Relaxed structures: ZrSeTe

One point defect at a time was put into a sheet of ZrSeTe: Te-on-Se antisite; Te vacancy. The perfect cell has 48 atoms. Its lattice was held, and the atoms relaxed.

A sheet of ZrSeTe, relaxed in r2SCAN:
48
Lattice="15.6844 0 0 -7.8422 13.5831 0 0 0 16.3931" pbc="T T F"
Te 2.941 0.566 6.545
Te 6.862 0.566 6.545
Te 10.783 0.566 6.545
Te 14.704 0.566 6.545
Te 0.98 3.962 6.545
Te 4.902 3.962 6.545
Te 8.823 3.962 6.545
Te 12.744 3.962 6.545
Te -0.98 7.357 6.545
Te 2.941 7.357 6.545
Te 6.862 7.357 6.545
Te 10.783 7.357 6.545
Te -2.941 10.753 6.545
Te 0.98 10.753 6.545
Te 4.902 10.753 6.545
Te 8.823 10.753 6.545
Zr -0.98 2.83 8.394
Zr 2.941 2.83 8.394
Zr 6.862 2.83 8.394
Zr 10.783 2.83 8.394
Zr -2.941 6.225 8.394
Zr 0.98 6.225 8.394
Zr 4.902 6.225 8.394
Zr 8.823 6.225 8.394
Zr -4.901 9.621 8.394
Zr -0.98 9.621 8.394
Zr 2.941 9.621 8.394
Zr 6.862 9.621 8.394
Zr -6.862 13.017 8.394
Zr -2.941 13.017 8.394
Zr 0.98 13.017 8.394
Zr 4.902 13.017 8.394
Se 0.98 1.698 9.847
Se 4.902 1.698 9.847
Se 8.823 1.698 9.847
Se 12.744 1.698 9.847
Se -0.98 5.094 9.847
Se 2.941 5.094 9.847
Se 6.862 5.094 9.847
Se 10.783 5.094 9.847
Se -2.941 8.489 9.847
Se 0.98 8.489 9.847
Se 4.902 8.489 9.847
Se 8.823 8.489 9.847
Se -4.901 11.885 9.847
Se -0.98 11.885 9.847
Se 2.941 11.885 9.847
Se 6.862 11.885 9.847

A neutral Te-on-Se antisite in a sheet of ZrSeTe, 48-atom cell, relaxed in r2SCAN:
48
Lattice="15.6844 0 0 -7.8422 13.5831 0 0 0 16.3931" pbc="T T F"
Te 6.857 0.564 6.53
Te 10.788 0.564 6.53
Te 4.905 3.964 6.538
Te 8.823 3.959 6.522
Te 12.74 3.964 6.538
Te -0.976 7.354 6.53
Te 2.937 7.354 6.53
Te 6.86 7.359 6.522
Te 10.785 7.359 6.522
Te 8.823 10.749 6.538
Te -2.942 10.758 6.53
Te 0.98 10.753 6.523
Te 4.903 10.758 6.53
Te 2.921 0.577 6.582
Te 14.724 0.577 6.582
Te 0.98 3.939 6.582
Zr 6.871 2.83 8.379
Zr 10.775 2.83 8.379
Zr -1.02 2.853 8.413
Zr 2.981 2.853 8.413
Zr -2.945 6.233 8.379
Zr 0.98 6.23 8.392
Zr 4.906 6.233 8.379
Zr 8.823 6.225 8.37
Zr -4.897 9.614 8.379
Zr -0.979 9.622 8.374
Zr 2.939 9.622 8.374
Zr 6.858 9.614 8.379
Zr -6.862 12.971 8.413
Zr -2.936 13.015 8.392
Zr 0.98 13.015 8.374
Zr 4.897 13.015 8.392
Se 4.935 1.691 9.85
Se 8.823 1.693 9.834
Se 12.711 1.691 9.85
Se -0.991 5.126 9.85
Se 2.952 5.126 9.85
Se 6.868 5.097 9.828
Se 10.777 5.097 9.828
Se -2.936 8.492 9.834
Se 0.98 8.5 9.834
Se 4.897 8.492 9.834
Se 8.823 8.482 9.828
Se -4.879 11.86 9.85
Se -0.971 11.88 9.834
Se 2.932 11.88 9.834
Se 6.84 11.86 9.85
Te 0.98 1.698 10.181

A neutral Te-on-Se antisite in a sheet of ZrSeTe, 48-atom cell, relaxed in PBEsol:
48
Lattice="15.2475 0 0 -7.6237 13.2047 0 0 0 16.3931" pbc="T T F"
Te 6.668 0.549 6.494
Te 10.486 0.549 6.494
Te 2.844 0.559 6.531
Te 14.31 0.559 6.531
Te 0.953 3.833 6.531
Te 4.77 3.854 6.497
Te 8.577 3.851 6.488
Te 12.384 3.854 6.497
Te -0.95 7.15 6.494
Te 2.857 7.15 6.494
Te 6.67 7.153 6.488
Te 10.483 7.153 6.488
Te 8.577 10.448 6.497
Te -2.859 10.457 6.494
Te 0.953 10.454 6.49
Te 4.766 10.457 6.494
Zr -0.988 2.771 8.405
Zr 2.894 2.771 8.405
Zr 6.677 2.752 8.383
Zr 10.476 2.752 8.383
Zr -2.863 6.057 8.383
Zr 0.953 6.055 8.393
Zr 4.769 6.057 8.383
Zr 8.577 6.052 8.379
Zr -4.762 9.347 8.383
Zr 6.668 9.347 8.383
Zr -0.953 9.353 8.381
Zr 2.859 9.353 8.381
Zr -6.671 12.614 8.405
Zr -2.856 12.653 8.393
Zr 0.953 12.654 8.381
Zr 4.763 12.653 8.393
Se 4.79 1.643 9.886
Se 8.577 1.646 9.875
Se 12.364 1.643 9.886
Se -0.959 4.977 9.886
Se 2.865 4.977 9.886
Se 6.675 4.954 9.869
Se 10.479 4.954 9.869
Se 8.577 8.248 9.869
Se -2.855 8.255 9.875
Se 0.953 8.261 9.873
Se 4.761 8.255 9.875
Se -4.746 11.536 9.886
Se -0.946 11.55 9.873
Se 2.852 11.55 9.873
Se 6.652 11.536 9.886
Te 0.953 1.65 10.199

A neutral Te vacancy in a sheet of ZrSeTe, 48-atom cell, relaxed in r2SCAN:
47
Lattice="15.6844 0 0 -7.8422 13.5831 0 0 0 16.3931" pbc="T T F"
Te 10.783 0.598 6.474
Te 8.803 3.95 6.544
Te 12.764 3.95 6.544
Te -1.008 7.342 6.474
Te 2.941 7.345 6.473
Te 6.89 7.341 6.474
Te 10.783 7.381 6.544
Te 0.97 10.759 6.473
Te 4.912 10.759 6.473
Te 6.777 0.536 6.591
Te 14.79 0.536 6.591
Te 1.049 3.902 6.591
Te 4.833 3.902 6.591
Te -2.958 10.842 6.591
Te 8.84 10.842 6.591
Zr 0.943 6.298 8.325
Zr 4.939 6.298 8.325
Zr -0.936 9.552 8.325
Zr 2.941 9.621 8.281
Zr 6.818 9.552 8.325
Zr 1.062 13.013 8.325
Zr 4.82 13.013 8.325
Zr -0.987 2.834 8.42
Zr 6.87 2.834 8.42
Zr 10.783 2.843 8.392
Zr -2.952 6.219 8.392
Zr 8.834 6.219 8.392
Zr -4.901 9.613 8.42
Zr 2.941 3.149 8.601
Zr -7.139 12.857 8.601
Zr -2.664 12.857 8.601
Se 1.056 1.654 9.779
Se 4.826 1.654 9.779
Se 8.833 1.678 9.84
Se 12.734 1.678 9.84
Se -0.968 5.112 9.84
Se 6.85 5.112 9.84
Se -2.919 8.491 9.84
Se 1.006 8.504 9.82
Se 4.876 8.504 9.82
Se 8.801 8.491 9.84
Se 2.941 11.855 9.82
Se -4.901 11.972 9.779
Se 10.783 5.094 9.866
Se 2.941 5.27 9.962
Se -0.827 11.797 9.962
Se 6.709 11.797 9.962

A neutral Te vacancy in a sheet of ZrSeTe, 48-atom cell, relaxed in PBEsol:
47
Lattice="15.2475 0 0 -7.6237 13.2047 0 0 0 16.3931" pbc="T T F"
Te 10.483 0.583 6.44
Te -0.981 7.136 6.44
Te 2.859 7.136 6.432
Te 6.7 7.136 6.44
Te 0.939 10.462 6.432
Te 4.779 10.462 6.432
Te 8.554 3.838 6.514
Te 12.412 3.838 6.514
Te 10.483 7.179 6.514
Te 6.575 0.522 6.557
Te 14.391 0.522 6.557
Te 1.025 3.782 6.557
Te 4.693 3.782 6.557
Te -2.882 10.551 6.557
Te 8.6 10.551 6.557
Zr 0.917 6.116 8.319
Zr 4.802 6.116 8.319
Zr -0.916 9.29 8.319
Zr 6.634 9.29 8.319
Zr 2.859 9.353 8.27
Zr 1.026 12.654 8.319
Zr 4.692 12.654 8.319
Zr -0.954 2.752 8.424
Zr 6.672 2.752 8.424
Zr 10.483 2.764 8.389
Zr -2.87 6.046 8.389
Zr 8.588 6.045 8.389
Zr -4.765 9.352 8.424
Zr 2.859 3.034 8.599
Zr -6.916 12.513 8.599
Zr -2.613 12.513 8.599
Se 0.979 8.268 9.843
Se 4.739 8.268 9.843
Se 2.859 11.524 9.843
Se 1.016 1.614 9.853
Se 4.702 1.614 9.853
Se 8.587 1.626 9.874
Se 12.379 1.626 9.874
Se -0.936 4.972 9.874
Se 6.654 4.972 9.874
Se 10.483 4.952 9.902
Se -2.832 8.257 9.874
Se 8.551 8.257 9.874
Se -4.765 11.626 9.853
Se 2.859 5.126 9.977
Se -0.801 11.467 9.977
Se 6.52 11.467 9.977
